Mn3CdO4 (Pmmm)

This crystal was built from Mg3CdO4 (Pmmm) by replacing Mg by Mn.

Method
We optimised the atoms and lattice with plane-wave r2SCAN in VASP, keeping the symmetry. We then ran PBEsol+SOC (VASP) on the result. For comparison we relaxed it with PBEsol (VASP) and the machine-learned potential MACE-MPA-0.

Computing times, on virtual CPUs of a shared Intel Xeon server
Method | k-points | One run
r2SCAN (VASP) | 12×8×6 | not given
r2SCAN (GPAW) | 12×8×6 | 11 min on 8 CPUs
PBEsol (VASP) | 12×8×6 | not given
PBEsol+SOC (VASP) | 12×8×6 | not given
r2SCAN+rVV10 (VASP) | 12×8×6 | not given
MVS (VASP) | 12×8×6 | not given
HSE06 (VASP) | 7×5×3 | not given
MACE-MPA-0 | n/a | under 1 s on 1 CPU
PBEsol+DMFT (w2dynamics) | 12×8×6 | not given
One run is the wall time to compute the 8-atom cell from scratch, at fixed geometry with those k-points, plus any analysis of its bands, orbitals and charges, which differs between methods. DMFT's k-points and times are for primitive cells, which can have fewer atoms, and one run covers its bands and all the iterations of its loop.

r2SCAN often misses the gap of magnetic compounds like this one. The formation energy's elemental references include antiferromagnetic fcc Mn. The density of states is a broadened average over interpolated bands, and can be 20% or more from the value at the Fermi level itself. Bulk Mn3CdO4 was computed with parallel spins. At its relaxed geometry under PBEsol, one antiparallel start ends about 130 meV per magnetic atom lower, so the moment, gap and stability given are not the ground state's.

Properties
Formation energy (eV/atom): r2SCAN gives −1.709, PBEsol gives −1.146
Spin moment per atom (μB): r2SCAN gives 1.88, PBEsol gives 1.84, PBEsol+SOC gives 1.87
Volume per atom (Å³): r2SCAN gives 11.58, PBEsol gives 11.36, MACE-MPA-0 gives 12.16
Bulk modulus (GPa): MACE-MPA-0 gives 162
Density of states at E_F (states/eV per atom): r2SCAN gives 0.14, PBEsol gives 0.27, PBEsol+SOC gives 0.24

It has no band gap in r2SCAN, and the states at the Fermi level are mainly Mn d and O p. Dynamical mean-field theory (PBEsol+DMFT in w2dynamics; U = 6.8 eV and J = 0.76 eV on Mn d; a static U of 8 eV on O p) describes the paramagnet at 600 K. Such results depend on U and J, and a gap is typically 0.6 eV off. The paramagnet is an insulator, whose gap is set by a wide band with few states. It has a gap of about 2.0 eV and unscreened d moments of up to 4.9 μB.

Stability
At 0 K, MACE-MPA-0 finds no imaginary vibration in a supercell of 32 atoms.

Structure
data_Mn3CdO4
_symmetry_space_group_name_H-M 'Pmmm'
_symmetry_Int_Tables_number 47
_cell_length_a 3.187
_cell_length_b 4.544
_cell_length_c 6.396
_cell_angle_alpha 90
_cell_angle_beta 90
_cell_angle_gamma 90
loop_
_atom_site_label
_atom_site_fract_x
_atom_site_fract_y
_atom_site_fract_z
O1 0 0.5 0
O2 0 0.5 0.5
O3 0.5 0 0.2315
Mn1 0 0 0
Mn2 0.5 0.5 0.2452
Cd1 0 0 0.5